Relaxed structures: AlB4N5

One point defect at a time was put into AlB4N5: Al-on-B antisite (site 2 of 2); Al vacancy. The perfect cell has 50 atoms. Its lattice was held, and the atoms relaxed.

AlB4N5 (Imm2), relaxed in HSE06:
{"group": "Imm2", "cell": {"a": 2.644, "b": 13.354, "c": 3.754}, "sites": [["Al", "2a", 0, 0, 0.9989], ["B", "4d", 0, 0.2043, 0.0094], ["B", "4d", 0, 0.3933, 0.9977], ["N", "2b", 0, 0.5, 0.1811], ["N", "4d", 0, 0.1144, 0.266], ["N", "4d", 0, 0.3, 0.2619]]}

AlB4N5 (Imm2), relaxed in r2SCAN+rVV10:
{"group": "Imm2", "cell": {"a": 2.652, "b": 13.382, "c": 3.764}, "sites": [["Al", "2a", 0, 0, 0.9984], ["B", "4d", 0, 0.2041, 0.0097], ["B", "4d", 0, 0.3934, 0.9977], ["N", "2b", 0, 0.5, 0.1825], ["N", "4d", 0, 0.1141, 0.2655], ["N", "4d", 0, 0.3, 0.2616]]}

A neutral Al vacancy in AlB4N5 (Imm2), 50-atom cell, spin-polarized, relaxed in HSE06:
49
Lattice="5.288 0 -3.7539 2.644 0 7.5077 3.966 -6.6771 1.8769" pbc="T T T"
N 4.484 0 -2.506
B 4.043 -1.459 -1.816
B 6.513 -1.473 -1.82
N 7.94 -4.028 -0.986
N 5.277 -1.6 -0.924
B 5.318 -5.286 -0.017
B 5.284 -2.78 -0.002
B 7.92 -2.728 -0.044
Al 2.273 0 0.023
Al 5.195 0 0.014
B 8.009 -5.218 0.06
N 3.99 -5.152 0.807
N 6.629 -5.188 0.877
N 3.96 -2.694 0.907
N 6.615 -2.703 0.895
N 9.243 -5.077 0.953
N 3.78 0 1.15
N 6.608 0 1.14
N 0.796 0 1.25
B 3.969 -4.002 1.836
B 6.624 -3.965 1.846
B 3.93 -1.412 1.879
B 6.638 -1.407 1.867
N 2.602 -1.514 2.74
N 5.303 -1.498 2.739
N 7.956 -1.525 2.683
N 5.276 -4.016 2.771
N 7.926 -3.983 2.784
B 5.287 -2.701 3.703
B 7.935 -2.675 3.713
B 7.896 -5.265 3.756
B 5.191 -5.204 3.81
Al 2.728 0 3.766
Al 5.661 0 3.757
N 6.568 -5.163 4.617
N 9.269 -5.179 4.615
N 9.242 -2.661 4.648
N 3.97 -2.647 4.631
N 6.618 -2.649 4.645
N 4.157 0 4.879
B 9.253 -3.976 5.58
B 3.962 -3.897 5.629
B 6.598 -3.949 5.587
B 3.996 -1.392 5.614
N 5.293 -3.974 6.526
N 7.936 -4.03 6.508
N 5.307 -1.489 6.508
B 5.316 -5.27 7.498
B 5.302 -2.712 7.477

A neutral Al vacancy in AlB4N5 (Imm2), 50-atom cell, spin-polarized, relaxed in PBEsol:
49
Lattice="5.2992 0 -3.764 2.6496 0 7.5279 3.9744 -6.697 1.882" pbc="T T T"
N 4.49 0 -2.511
B 4.049 -1.462 -1.823
B 6.53 -1.476 -1.827
N 7.956 -4.04 -0.99
N 5.289 -1.608 -0.929
B 5.325 -5.301 -0.012
B 5.295 -2.789 -0.001
B 7.936 -2.738 -0.043
Al 2.273 0 0.019
Al 5.206 0 0.012
B 8.023 -5.235 0.059
N 3.998 -5.161 0.811
N 6.644 -5.199 0.878
N 3.968 -2.699 0.907
N 6.63 -2.712 0.897
N 9.263 -5.089 0.953
N 6.623 0 1.149
N 3.785 0 1.157
N 0.801 0 1.255
B 3.978 -4.016 1.839
B 6.638 -3.976 1.852
B 3.94 -1.416 1.884
B 6.656 -1.411 1.876
N 2.607 -1.523 2.746
N 5.312 -1.506 2.744
N 7.972 -1.536 2.693
N 5.288 -4.028 2.777
N 7.943 -3.998 2.789
B 5.299 -2.71 3.714
B 7.952 -2.681 3.721
B 7.914 -5.281 3.766
B 5.205 -5.221 3.819
Al 2.736 0 3.775
Al 5.676 0 3.765
N 6.582 -5.174 4.628
N 9.286 -5.191 4.626
N 3.978 -2.656 4.641
N 6.631 -2.657 4.656
N 9.262 -2.669 4.659
N 4.168 0 4.899
B 6.611 -3.959 5.603
B 9.273 -3.987 5.596
B 3.97 -3.908 5.644
B 4 -1.396 5.634
N 5.305 -3.985 6.543
N 7.952 -4.041 6.523
N 5.319 -1.498 6.524
B 5.332 -5.286 7.522
B 5.314 -2.721 7.498

A neutral Al vacancy in AlB4N5 (Imm2), 50-atom cell, spin-polarized, relaxed in r2SCAN:
49
Lattice="5.3105 0 -3.7679 2.6552 0 7.5359 3.9828 -6.6958 1.884" pbc="T T T"
N 4.469 0 -2.523
B 4.059 -1.46 -1.826
B 6.542 -1.474 -1.83
N 7.974 -4.039 -0.988
N 5.3 -1.596 -0.928
B 5.335 -5.3 -0.013
B 5.307 -2.782 -0.005
B 7.954 -2.735 -0.045
Al 2.301 0 0.019
Al 5.224 0 0.02
B 8.042 -5.236 0.058
N 4.006 -5.162 0.811
N 6.656 -5.204 0.881
N 3.977 -2.698 0.909
N 6.643 -2.711 0.899
N 9.283 -5.1 0.955
N 6.638 0 1.144
N 0.833 0 1.246
N 3.803 0 1.151
B 3.986 -4.017 1.841
B 6.652 -3.977 1.851
B 3.947 -1.415 1.886
B 6.671 -1.409 1.88
N 7.989 -1.534 2.695
N 5.298 -4.028 2.783
N 7.959 -3.998 2.793
N 2.615 -1.515 2.753
N 5.325 -1.501 2.752
B 5.309 -2.707 3.717
B 7.969 -2.679 3.725
B 7.93 -5.281 3.77
B 5.215 -5.222 3.822
Al 2.735 0 3.783
Al 5.664 0 3.771
N 6.598 -5.181 4.637
N 9.308 -5.195 4.636
N 3.987 -2.657 4.649
N 6.647 -2.657 4.664
N 9.281 -2.668 4.667
N 4.165 0 4.896
B 6.626 -3.961 5.607
B 9.292 -3.989 5.601
B 3.979 -3.914 5.647
B 4.008 -1.395 5.639
N 7.97 -4.039 6.533
N 5.328 -1.492 6.533
N 5.316 -3.985 6.551
B 5.343 -5.287 7.532
B 5.325 -2.719 7.503

A neutral Al vacancy in AlB4N5 (Imm2), 50-atom cell, spin-polarized, relaxed in r2SCAN+rVV10:
49
Lattice="5.3049 0 -3.7644 2.6525 0 7.5289 3.9787 -6.6909 1.8822" pbc="T T T"
N 4.468 0 -2.521
B 4.054 -1.459 -1.824
B 6.536 -1.473 -1.828
N 7.966 -4.036 -0.987
N 5.294 -1.596 -0.927
B 5.33 -5.298 -0.013
B 5.301 -2.781 -0.004
B 7.945 -2.733 -0.045
Al 2.295 0 0.019
Al 5.217 0 0.018
B 8.033 -5.232 0.058
N 4.001 -5.164 0.812
N 6.65 -5.2 0.881
N 3.972 -2.697 0.909
N 6.637 -2.709 0.898
N 9.273 -5.095 0.955
N 3.798 0 1.149
N 6.631 0 1.141
N 0.829 0 1.244
B 3.982 -4.016 1.84
B 6.646 -3.974 1.85
B 3.943 -1.414 1.884
B 6.663 -1.406 1.877
N 5.319 -1.499 2.748
N 7.98 -1.527 2.694
N 5.292 -4.025 2.78
N 7.951 -3.994 2.791
N 2.612 -1.514 2.75
B 5.303 -2.704 3.714
B 7.961 -2.675 3.722
B 7.922 -5.277 3.767
B 5.21 -5.218 3.819
Al 2.734 0 3.779
Al 5.663 0 3.766
N 6.591 -5.177 4.632
N 9.298 -5.192 4.631
N 3.982 -2.654 4.645
N 6.639 -2.655 4.659
N 9.271 -2.666 4.662
N 4.164 0 4.89
B 6.619 -3.958 5.602
B 9.282 -3.987 5.596
B 3.975 -3.91 5.643
B 4.004 -1.393 5.634
N 5.311 -3.982 6.545
N 7.961 -4.037 6.527
N 5.323 -1.491 6.527
B 5.337 -5.284 7.524
B 5.319 -2.717 7.497
